Relaxed structures: SrCaRu2O6

In SrCaRu2O6, every Sr atom was replaced by Ba or Pb. Each began in the structure of SrCaRu2O6, and the atoms and the lattice relaxed within its symmetry.

SrCaRu2O6 (I-42m), spin-polarized, unstable to distortion according to a learned potential, relaxed in optB88-vdW (SIESTA):
{"group": "I-42m", "cell": {"a": 5.478, "c": 8.025}, "sites": [["Ca", "2b", 0, 0, 0.5], ["O", "4c", 0, 0.5, 0], ["O", "8i", 0.1878, 0.1878, 0.2622], ["Ru", "4d", 0, 0.5, 0.25], ["Sr", "2a", 0, 0, 0]]}

BaCaRu2O6 (I-42m), spin-polarized, relaxed in r2SCAN (VASP):
{"group": "I-42m", "cell": {"a": 5.538, "c": 8.01}, "sites": [["Ba", "2a", 0, 0, 0], ["Ca", "2b", 0, 0, 0.5], ["O", "4c", 0, 0.5, 0], ["O", "8i", 0.2022, 0.2022, 0.2693], ["Ru", "4d", 0, 0.5, 0.25]]}

BaCaRu2O6 (I-42m), spin-polarized, relaxed in PBEsol (GPAW):
{"group": "I-42m", "cell": {"a": 5.506, "c": 7.916}, "sites": [["Ba", "2a", 0, 0, 0], ["Ca", "2b", 0, 0, 0.5], ["O", "4c", 0, 0.5, 0], ["O", "8i", 0.2019, 0.2019, 0.2698], ["Ru", "4d", 0, 0.5, 0.25]]}

BaCaRu2O6 (I-42m), spin-polarized, relaxed in optB88-vdW (SIESTA):
{"group": "I-42m", "cell": {"a": 5.57, "c": 8.076}, "sites": [["Ba", "2a", 0, 0, 0], ["Ca", "2b", 0, 0, 0.5], ["O", "4c", 0, 0.5, 0], ["O", "8i", 0.1983, 0.1983, 0.2714], ["Ru", "4d", 0, 0.5, 0.25]]}

PbCaRu2O6 (I-42m), spin-polarized, unstable to distortion according to a learned potential, relaxed in r2SCAN (VASP):
{"group": "I-42m", "cell": {"a": 5.47, "c": 7.993}, "sites": [["Ca", "2b", 0, 0, 0.5], ["O", "4c", 0, 0.5, 0], ["O", "8i", 0.1918, 0.1918, 0.2602], ["Pb", "2a", 0, 0, 0], ["Ru", "4d", 0, 0.5, 0.25]]}

PbCaRu2O6 (I-42m), spin-polarized, unstable to distortion according to a learned potential, relaxed in optB88-vdW (SIESTA):
{"group": "I-42m", "cell": {"a": 5.5, "c": 8.059}, "sites": [["Ca", "2b", 0, 0, 0.5], ["O", "4c", 0, 0.5, 0], ["O", "8i", 0.1868, 0.1868, 0.2609], ["Pb", "2a", 0, 0, 0], ["Ru", "4d", 0, 0.5, 0.25]]}

BaCaRu2O6 (I-42m), held on the lattice of SrCaRu2O6, spin-polarized, relaxed in r2SCAN (VASP):
{"group": "I-42m", "cell": {"a": 5.454, "c": 7.961}, "sites": [["Ba", "2a", 0, 0, 0], ["Ca", "2b", 0, 0, 0.5], ["O", "4c", 0, 0.5, 0], ["O", "8i", 0.1994, 0.1994, 0.2697], ["Ru", "4d", 0, 0.5, 0.25]]}

BaCaRu2O6 (I-42m), held on the lattice of SrCaRu2O6, spin-polarized, relaxed in PBEsol (GPAW):
{"group": "I-42m", "cell": {"a": 5.42, "c": 7.863}, "sites": [["Ba", "2a", 0, 0, 0], ["Ca", "2b", 0, 0, 0.5], ["O", "4c", 0, 0.5, 0], ["O", "8i", 0.1992, 0.1992, 0.2698], ["Ru", "4d", 0, 0.5, 0.25]]}

BaCaRu2O6 (I-42m), held on the lattice of SrCaRu2O6, spin-polarized, relaxed in optB88-vdW (SIESTA):
{"group": "I-42m", "cell": {"a": 5.478, "c": 8.025}, "sites": [["Ba", "2a", 0, 0, 0], ["Ca", "2b", 0, 0, 0.5], ["O", "4c", 0, 0.5, 0], ["O", "8i", 0.1955, 0.1955, 0.2712], ["Ru", "4d", 0, 0.5, 0.25]]}
